Orthorhombic TaMoRuRh5 from first principles

This crystal was built from TaMoRuCo5 (Amm2; itself made from TaMoCo6 by substitution) by replacing Co by Rh.

We optimised the atoms and lattice with plane-wave r2SCAN in our DFT code, keeping the symmetry. For comparison we relaxed it with the hybrid HSE06 (our DFT code), the machine-learned potential MACE-MPA-0 and SOGGA (VASP).

Computing times, on virtual CPUs of a shared AMD EPYC server
Method | k-points | One run
r2SCAN (our DFT code) | 10×9×9 | 3.3 min on 1 CPU
r2SCAN (VASP) | 10×9×9 | not given
SOGGA (VASP) | 10×9×9 | not given
r2SCAN (our DFT code, second run) | 10×9×9 | 2.4 min on 1 CPU
HSE06 (our DFT code) | 8×7×7 | 2.2 min on 8 CPUs
MACE-MPA-0 | n/a | under 1 s on 1 CPU
One run is the wall time to compute the 8-atom cell from scratch, at fixed geometry with those k-points, plus any analysis of its bands, orbitals and charges, which differs between methods.

HSE06 tends to make a metal's bands too wide and its moments too large, so a GGA is often nearer to measurement. SOGGA is a GGA for solids, which keeps the gradient expansion to second order. The density of states is a broadened average over interpolated bands, and can be 20% or more from the value at the Fermi level itself.

{"space_group": "Amm2 (No. 38)", "abc_angstrom": [4.372, 5.464, 9.509], "angles": [90, 90, 90], "sites": [["Rh", "2a", 0, 0, 0.8361], ["Rh", "4d", 0, 0.2457, 0.0819], ["Rh", "4e", 0.5, 0.25, 0.4169], ["Mo", "2a", 0, 0, 0.3311], ["Ru", "2b", 0.5, 0, 0.1672], ["Ta", "2b", 0.5, 0, 0.6678]]}

Formation energy (eV/atom): r2SCAN gives −0.410, HSE06 gives −0.504, MACE-MPA-0 gives −0.369, SOGGA gives −0.400
Volume per atom (Å³): r2SCAN gives 14.20, HSE06 gives 13.97, MACE-MPA-0 gives 14.53, SOGGA gives 13.88
Bulk modulus (GPa): MACE-MPA-0 gives 301
Density of states within 0.4 eV of E_F (states/eV per atom): r2SCAN gives 0.62, HSE06 gives 0.46, SOGGA gives 0.63

It has no band gap in r2SCAN, and the states at the Fermi level are mainly Rh d. It has none in HSE06 either.

At 0 K, MACE-MPA-0 finds no imaginary vibration in a supercell of 64 atoms.